Crystal record: CGe12Si3 (P3m1)

CGe12Si3 was modelled from SnGe12Si3 (P3m1; itself made from Ge by substitution) by replacing Sn by C.

r2SCAN: meta-GGA DFT (our DFT code), gave the structure
PET-OMAD-S: machine-learned potential, relaxed for itself
BEEF-vdW: plane-wave DFT (VASP), relaxed for itself

Computing times, on virtual CPUs of a shared AMD EPYC server
Method | k-points | One run
r2SCAN (our DFT code) | 10×10×1 | 87 s on 1 CPU
BEEF-vdW (VASP) | 10×10×1 | not given
HSE06 (our DFT code) | 10×10×1 | 83 s on 8 CPUs
HISS (our DFT code) | 10×10×1 | 85 s on 8 CPUs
PET-OMAD-S | n/a | under 1 s on 1 CPU
One run is the wall time to compute the 16-atom cell from scratch, at fixed geometry with those k-points, plus any analysis of its bands, orbitals and charges, which differs between methods.

The formation energy's elemental references include diamond-cubic C. BEEF-vdW is a GGA with nonlocal correlation for dispersion forces, fitted with surface chemistry in mind. The density of states is a broadened average over interpolated bands, and can be 20% or more from the value at the Fermi level itself.

The crystal is trigonal (P3m1). Its primitive cell in fractional coordinates:
a, b, c = 3.891, 3.891, 25.532 Å; α, β, γ = 90°, 90°, 120°
Si 0 0 0.304
Si 0 0 0.048
Si 0.6667 0.3333 0.9222
Ge 0 0 0.2103
Ge 0.3333 0.6667 0.1761
Ge 0.6667 0.3333 0.3354
Ge 0.6667 0.3333 0.4325
Ge 0.3333 0.6667 0.0796
Ge 0 0 0.698
Ge 0 0 0.7934
Ge 0 0 0.9541
Ge 0 0 0.5325
Ge 0.3333 0.6667 0.6635
Ge 0.6667 0.3333 0.8278
Ge 0.3333 0.6667 0.5677
C 0 0 0.455

At 0 K, r2SCAN finds no imaginary vibration at the zone centre. In r2SCAN it is unstable against its elements.

Property | r2SCAN | PET-OMAD-S | BEEF-vdW
Formation energy (eV/atom) | 0.183 | 0.171 | 0.192
Volume per atom (Å³) | 20.92 | 20.77 | 21.98
Bulk modulus (GPa) | n/a | 74 | n/a
Density of states within 0.4 eV of E_F (states/eV per atom) | 0.05 | n/a | 0.07
Highest phonon at Γ (cm⁻¹) | 645 | 613 | n/a

It has no band gap in r2SCAN, and the states at the Fermi level are mainly Ge p. It has none in HSE06 or HISS either.